Relaxed structures: CaPd2

Hydrostatic pressure was applied to CaPd2. The atoms and the lattice relaxed at each pressure.

CaPd2 (Fd-3m), at 4 GPa, relaxed in r2SCAN (VASP):
{"group": "Fd-3m", "origin": 2, "cell": {"a": 7.591}, "sites": [["Ca", "8b", 0.125, 0.125, 0.625], ["Pd", "16c", 0, 0, 0]]}

CaPd2 (Fd-3m), at 4 GPa, relaxed in revTPSS (VASP):
{"group": "Fd-3m", "origin": 2, "cell": {"a": 7.551}, "sites": [["Ca", "8b", 0.125, 0.125, 0.625], ["Pd", "16c", 0, 0, 0]]}

CaPd2 (Fd-3m), at 8 GPa, relaxed in r2SCAN (VASP):
{"group": "Fd-3m", "origin": 2, "cell": {"a": 7.515}, "sites": [["Ca", "8b", 0.125, 0.125, 0.625], ["Pd", "16c", 0, 0, 0]]}

CaPd2 (Fd-3m), at 8 GPa, relaxed in revTPSS (VASP):
{"group": "Fd-3m", "origin": 2, "cell": {"a": 7.477}, "sites": [["Ca", "8b", 0.125, 0.125, 0.625], ["Pd", "16c", 0, 0, 0]]}

CaPd2 (Fd-3m), at 12 GPa, relaxed in r2SCAN (VASP):
{"group": "Fd-3m", "origin": 2, "cell": {"a": 7.449}, "sites": [["Ca", "8b", 0.125, 0.125, 0.625], ["Pd", "16c", 0, 0, 0]]}

CaPd2 (Fd-3m), at 12 GPa, relaxed in revTPSS (VASP):
{"group": "Fd-3m", "origin": 2, "cell": {"a": 7.413}, "sites": [["Ca", "8b", 0.125, 0.125, 0.625], ["Pd", "16c", 0, 0, 0]]}

CaPd2 (Fd-3m), at 12 GPa, relaxed in PBE (CP2K):
{"group": "Fd-3m", "origin": 2, "cell": {"a": 7.511}, "sites": [["Ca", "8b", 0.125, 0.125, 0.625], ["Pd", "16c", 0, 0, 0]]}
